Relaxed structures: CuPN2

In CuPN2, one N atom in 20 was replaced by As or Se. All runs used one cell of 40 atoms, in which the atoms and the lattice relaxed.

As substituting for N in CuPN2 (I-42d), 1 in 20, relaxed in HSE06:
40
Lattice="0.0806 -0.0001 -7.71 2.3519 6.7779 -3.8777 6.9619 -2.255 -3.9231" pbc="T T T"
P 7.038 4.48 -13.571
N 8.136 3.735 -12.567
N 5.914 5.203 -12.624
P 4.799 4.472 -11.667
Cu 7.037 2.217 -11.587
P 9.185 4.457 -11.498
N 5.399 -1.199 -10.69
N 5.49 3.361 -10.661
N 4.082 5.622 -10.746
N 4.028 1.085 -10.606
Cu 6.732 0.188 -9.898
P 4.724 2.261 -9.694
Cu 7.022 4.405 -9.656
Cu 2.485 4.651 -9.653
N 3.552 3.007 -8.782
N 1.243 1.534 -8.679
N 5.836 1.559 -8.716
N 8.181 2.866 -8.698
Cu 4.763 -0.047 -7.788
P 2.433 2.265 -7.801
Cu 4.641 4.606 -7.782
P 6.989 2.226 -7.746
Cu 0.089 -0.002 -7.623
N 3.257 1.111 -6.94
N 1.723 3.378 -6.827
N 6.237 3.378 -6.839
N 6.127 -1.168 -6.661
N 7.639 1.136 -6.719
N 3.053 5.626 -6.672
P 2.539 -0.036 -5.987
Cu 4.705 2.246 -5.873
P 6.934 -0.008 -5.783
P 2.363 4.442 -5.763
N 3.565 -0.755 -4.914
N 3.563 3.746 -4.866
N 5.804 0.713 -4.815
As 1.205 1.193 -4.831
P 4.643 -0.025 -3.903
Cu 2.551 2.5 -3.609
Cu 2.304 0.027 -2.046

Se substituting for N in CuPN2 (I-42d), 1 in 20, spin-polarized, relaxed in HSE06:
40
Lattice="0.0772 0.0461 -7.751 2.3655 6.8284 -3.9358 6.9188 -2.2112 -3.9281" pbc="T T T"
P 7.018 4.614 -13.717
N 8.15 3.857 -12.802
N 5.914 5.309 -12.72
P 4.8 4.582 -11.751
Cu 7.038 2.358 -11.645
P 8.665 4.325 -11.275
N 4.105 5.751 -10.841
N 5.385 -1.088 -10.75
N 3.999 1.185 -10.686
N 5.446 3.462 -10.722
Cu 6.824 0.232 -9.928
P 4.702 2.346 -9.757
Cu 7.006 4.461 -9.742
Cu 2.554 4.725 -9.725
N 1.254 1.61 -8.751
N 5.839 1.631 -8.804
N 3.546 3.085 -8.824
N 8.176 2.949 -8.702
Cu 4.741 0.056 -7.874
P 2.433 2.33 -7.849
P 6.963 2.308 -7.799
Cu 4.599 4.738 -7.826
Cu 0.103 0.065 -7.692
N 3.255 1.182 -6.986
N 6.193 3.484 -6.946
N 6.117 -0.964 -6.752
N 7.635 1.24 -6.762
N 1.706 3.403 -6.838
N 3.023 5.677 -6.707
P 2.565 0.035 -6.03
Cu 4.718 2.306 -5.916
P 6.93 0.103 -5.822
P 2.376 4.471 -5.782
N 3.6 -0.699 -4.974
N 3.579 3.782 -4.903
N 5.812 0.816 -4.826
Se 1.157 0.993 -4.758
P 4.651 0.044 -3.933
Cu 2.493 2.533 -3.706
Cu 2.274 0.038 -2.102

Se substituting for N in CuPN2 (I-42d), 1 in 20, spin-polarized, relaxed in PBEsol:
40
Lattice="0.0466 0.0308 -7.894 2.2869 6.6982 -3.9875 6.7793 -2.2001 -3.979" pbc="T T T"
P 6.829 4.489 -13.943
N 7.935 3.673 -13.036
N 5.753 5.233 -12.918
P 4.654 4.462 -11.939
Cu 6.87 2.294 -11.816
P 8.504 4.198 -11.502
N 3.908 5.608 -11.012
N 5.298 -1.093 -10.944
N 3.819 1.136 -10.855
N 5.336 3.368 -10.891
Cu 6.641 0.198 -10.1
P 4.561 2.28 -9.904
Cu 6.861 4.359 -9.918
Cu 2.44 4.585 -9.926
N 1.187 1.523 -8.898
N 5.68 1.531 -8.931
N 3.441 3.059 -8.941
N 7.985 2.932 -8.846
Cu 4.609 0.018 -7.986
P 2.343 2.271 -7.964
Cu 0.069 0.041 -7.868
P 6.792 2.249 -7.919
Cu 4.5 4.627 -7.946
N 3.187 1.146 -7.069
N 5.982 3.401 -7.043
N 7.524 1.204 -6.867
N 1.582 3.326 -6.935
N 5.935 -0.966 -6.842
N 3.022 5.551 -6.828
P 2.474 -0.009 -6.113
Cu 4.591 2.242 -6
P 6.778 0.083 -5.904
P 2.307 4.386 -5.879
N 3.495 -0.76 -5.032
N 3.482 3.648 -4.974
N 5.669 0.844 -4.909
Se 1.072 0.991 -4.825
P 4.535 0.032 -3.989
Cu 2.422 2.467 -3.739
Cu 2.252 -0.003 -2.097

Se substituting for N in CuPN2 (I-42d), 1 in 20, spin-polarized, relaxed in r2SCAN+rVV10:
40
Lattice="0.0714 0.0493 -7.807 2.3363 6.7606 -3.966 6.8563 -2.1929 -3.9509" pbc="T T T"
P 6.947 4.569 -13.817
N 8.068 3.786 -12.91
N 5.856 5.283 -12.806
P 4.749 4.534 -11.836
Cu 6.975 2.346 -11.705
P 8.567 4.266 -11.361
N 4.029 5.692 -10.923
N 5.356 -1.073 -10.83
N 3.923 1.173 -10.756
N 5.402 3.424 -10.796
Cu 6.756 0.223 -10.002
P 4.645 2.324 -9.819
Cu 6.944 4.411 -9.81
Cu 2.529 4.673 -9.812
N 5.777 1.593 -8.862
N 3.509 3.083 -8.872
N 1.234 1.574 -8.816
N 8.099 2.945 -8.757
Cu 4.691 0.055 -7.926
P 2.401 2.309 -7.901
P 6.892 2.287 -7.851
Cu 4.552 4.713 -7.88
Cu 0.094 0.067 -7.759
N 3.238 1.174 -7.029
N 6.099 3.453 -6.996
N 1.655 3.369 -6.882
N 6.042 -0.94 -6.805
N 7.592 1.238 -6.802
N 3.017 5.622 -6.756
P 2.534 0.03 -6.068
Cu 4.673 2.28 -5.96
P 6.866 0.104 -5.861
P 2.352 4.427 -5.822
N 3.564 -0.722 -5.007
N 5.753 0.84 -4.863
N 3.545 3.714 -4.942
Se 1.136 0.999 -4.787
P 4.603 0.045 -3.96
Cu 2.454 2.518 -3.714
Cu 2.269 0.007 -2.125
